Relaxed structures: Zn6TeS2Se3

Films of Zn6TeS2Se3 with (100) faces were cut to different thicknesses. Each has the bulk's composition, and bare surfaces. Indices refer to the conventional cell of the ordered crystal (C2). On the tetragonal axes of the simpler crystal in which Te and S aren't told apart, (100) is of the type {112}. The in-plane lattice was held at the bulk's, and all atoms relaxed.

The (100) surface of Zn6TeS2Se3 (C2), 6.0 Å film, relaxed in PBEsol (VASP):
12
Lattice="7.9469 0 0 0 5.6093 0 0 0 17.1859" pbc="T T F"
Se 6.014 0.007 6.365
S 1.927 0.037 6.566
Zn 3.931 1.028 6.924
Zn 0.033 1.206 6.992
Se 0.001 3 8.593
Te 3.974 2.981 8.593
Zn 1.905 4.548 8.615
Zn 6.044 4.548 8.571
Zn 7.916 1.206 10.194
Zn 4.018 1.028 10.261
S 6.022 0.037 10.62
Se 1.935 0.007 10.821

The (100) surface of Zn6TeS2Se3 (C2), 11.9 Å film, relaxed in PBEsol (VASP):
24
Lattice="7.9469 0 0 0 5.6093 0 0 0 23.1409" pbc="T T F"
Se 6.03 5.555 6.377
S 1.915 0.005 6.496
Zn 3.934 0.931 6.948
Zn 0.032 1.131 7.079
Zn 1.893 4.406 8.451
Zn 6.051 4.442 8.534
Te 3.981 2.889 8.587
Se 7.938 2.902 8.685
Se 1.939 0.065 10.566
S 6.017 0.081 10.553
Zn 4.04 1.337 10.69
Zn 7.89 1.498 10.724
Zn 6.021 4.303 12.417
Zn 1.924 4.142 12.451
Se 4.025 2.87 12.575
S 7.894 2.886 12.588
Se 5.973 0.097 14.456
Te 1.983 0.085 14.554
Zn 7.86 1.637 14.607
Zn 4.07 1.601 14.69
Zn 5.931 3.935 16.062
Zn 2.03 3.736 16.193
S 4.048 2.809 16.645
Se 7.88 2.75 16.764

The (100) surface of Zn6TeS2Se3 (C2), 17.9 Å film, relaxed in PBEsol (VASP):
36
Lattice="7.9469 0 0 0 5.6093 0 0 0 29.0959" pbc="T T F"
Se 6.026 5.519 6.387
S 1.915 5.587 6.486
Zn 3.931 0.906 6.938
Zn 0.03 1.104 7.062
Zn 1.895 4.386 8.448
Te 3.978 2.861 8.581
Zn 6.045 4.416 8.553
Se 7.937 2.88 8.66
Se 1.938 0.042 10.562
S 6.015 0.049 10.579
Zn 4.043 1.309 10.681
Zn 7.884 1.474 10.686
Zn 1.92 4.115 12.45
S 7.887 2.87 12.541
Zn 6.015 4.294 12.478
Se 4.024 2.857 12.555
Te 1.989 0.038 14.548
Se 5.963 0.039 14.548
Zn 7.853 1.568 14.479
Zn 4.072 1.568 14.617
Se 7.901 2.857 16.541
S 4.039 2.87 16.555
Zn 2.058 4.115 16.646
Zn 5.911 4.294 16.618
Zn 7.883 1.309 18.415
Zn 4.041 1.474 18.41
Se 2.041 0.042 18.534
S 5.911 0.049 18.517
Se 3.988 2.88 20.436
Te 0.001 2.861 20.515
Zn 5.88 4.416 20.543
Zn 2.083 4.386 20.648
Zn 3.948 1.104 22.034
Zn 0.047 0.906 22.158
S 2.064 5.587 22.61
Se 5.899 5.519 22.709
